Relaxed structures: NaNdSe2

Films of NaNdSe2 with (11-20) faces were cut to different thicknesses. Each has the bulk's composition, and bare surfaces. The in-plane lattice was held at the bulk's, and all atoms relaxed.

The (11-20) surface of NaNdSe2 (R-3m), 4.2 Å film, spin-polarized, relaxed in PBEsol:
8
Lattice="7.2311 -0.0001 0 -2.4671 6.8873 0 0 0 15.1118" pbc="T T F"
Se 1.349 1.645 6.438
Se 3.415 5.242 6.438
Na -1.234 3.444 6.78
Nd 3.616 0 6.876
Nd 2.382 3.444 8.236
Na 0 0 8.332
Se 4.648 1.798 8.674
Se 0.116 5.089 8.674
